Relaxed structures: V5Cr4

Films of V5Cr4 were cut with (100) or (110) faces. Each has the bulk's composition, and bare surfaces. The in-plane lattice was held at the bulk's, and all atoms relaxed.

V5Cr4 (I4/mmm), relaxed in r2SCAN+rVV10:
{"group": "I4/mmm", "cell": {"a": 8.723, "c": 2.886}, "sites": [["Cr", "8h", 0.1688, 0.1688, 0.5], ["V", "2a", 0, 0, 0], ["V", "8i", 0, 0.3254, 0]]}

The (100) surface of V5Cr4 (I4/mmm), 8.7 Å film, relaxed in r2SCAN:
18
Lattice="8.7444 0 0 0 2.8936 0 0 0 20.3526" pbc="T T F"
V 0 0 6.45
Cr 2.618 0 6.675
Cr 6.126 0 6.675
V 4.372 1.447 7.896
V 1.467 1.447 8.016
V 7.277 1.447 8.016
Cr 2.902 0 9.444
Cr 5.843 0 9.444
V 0 0 9.575
V 4.372 1.447 10.777
Cr 1.471 1.447 10.909
Cr 7.274 1.447 10.909
V 2.905 0 12.336
V 5.839 0 12.336
V 0 0 12.456
Cr 1.754 1.447 13.678
Cr 6.99 1.447 13.678
V 4.372 1.447 13.903

The (100) surface of V5Cr4 (I4/mmm), 8.7 Å film, relaxed in PBEsol:
18
Lattice="8.6809 0 0 0 2.8755 0 0 0 20.3526" pbc="T T F"
V 0 0 6.483
Cr 2.632 0 6.715
Cr 6.049 0 6.715
V 4.34 1.438 7.908
V 1.454 1.438 8.033
V 7.227 1.438 8.033
Cr 2.881 0 9.446
Cr 5.8 0 9.446
V 0 0 9.559
V 4.34 1.438 10.794
Cr 1.459 1.438 10.906
Cr 7.222 1.438 10.906
V 2.887 0 12.32
V 5.794 0 12.32
V 0 0 12.445
Cr 1.708 1.438 13.638
Cr 6.973 1.438 13.638
V 4.34 1.438 13.87

The (100) surface of V5Cr4 (I4/mmm), 8.7 Å film, relaxed in r2SCAN+rVV10:
18
Lattice="8.723 0 0 0 2.8863 0 0 0 20.3526" pbc="T T F"
V 0 0 6.453
Cr 2.614 0 6.676
Cr 6.109 0 6.676
V 4.361 1.443 7.899
V 1.463 1.443 8.021
V 7.26 1.443 8.021
Cr 2.895 0 9.445
Cr 5.828 0 9.445
V 0 0 9.575
V 4.361 1.443 10.778
Cr 1.467 1.443 10.908
Cr 7.256 1.443 10.908
V 2.899 0 12.332
V 5.824 0 12.332
V 0 0 12.453
Cr 1.747 1.443 13.676
Cr 6.976 1.443 13.676
V 4.361 1.443 13.9

The (110) surface of V5Cr4 (I4/mmm), 12.3 Å film, relaxed in r2SCAN:
18
Lattice="6.3502 0.0014 0 -0.6599 2.8173 0 0 0 23.2732" pbc="T T F"
Cr 0 0 6.581
V 4.112 0.963 6.564
V 1.579 1.856 6.564
Cr 2.034 0.476 8.521
Cr 3.656 2.342 8.521
V -0.33 1.409 8.572
Cr 0 0 10.639
V 4.054 0.95 10.567
V 1.636 1.869 10.567
Cr -0.33 1.409 12.634
V 1.966 0.461 12.707
V 3.724 2.358 12.707
V 0 0 14.701
Cr 3.986 0.934 14.752
Cr 1.704 1.885 14.752
V 1.909 0.447 16.709
Cr -0.33 1.409 16.692
V 3.782 2.372 16.709

The (110) surface of V5Cr4 (I4/mmm), 12.3 Å film, relaxed in PBEsol:
18
Lattice="6.3045 0 0 -0.6558 2.7997 0 0 0 23.2732" pbc="T T F"
Cr 0 0 6.626
V 4.065 0.952 6.586
V 1.584 1.848 6.586
Cr 2.018 0.473 8.544
Cr 3.631 2.327 8.544
V -0.328 1.4 8.589
Cr 0 0 10.64
V 4.018 0.941 10.58
V 1.631 1.859 10.58
Cr -0.328 1.4 12.633
V 1.959 0.459 12.693
V 3.69 2.341 12.693
V 0 0 14.684
Cr 3.959 0.927 14.729
Cr 1.69 1.872 14.729
Cr -0.328 1.4 16.647
V 1.912 0.448 16.688
V 3.737 2.352 16.688

The (110) surface of V5Cr4 (I4/mmm), 12.3 Å film, relaxed in r2SCAN+rVV10:
18
Lattice="6.3346 0.0015 0 -0.6582 2.8103 0 0 0 23.2732" pbc="T T F"
Cr 0 0 6.587
V 4.1 0.96 6.568
V 1.577 1.852 6.568
Cr 2.029 0.475 8.529
Cr 3.647 2.336 8.529
V -0.329 1.405 8.579
Cr 0 0 10.64
V 4.043 0.947 10.57
V 1.633 1.865 10.57
Cr -0.329 1.405 12.633
V 1.962 0.46 12.704
V 3.714 2.352 12.704
V 0 0 14.695
Cr 3.976 0.931 14.745
Cr 1.7 1.88 14.745
V 1.906 0.446 16.705
Cr -0.329 1.405 16.686
V 3.771 2.365 16.705
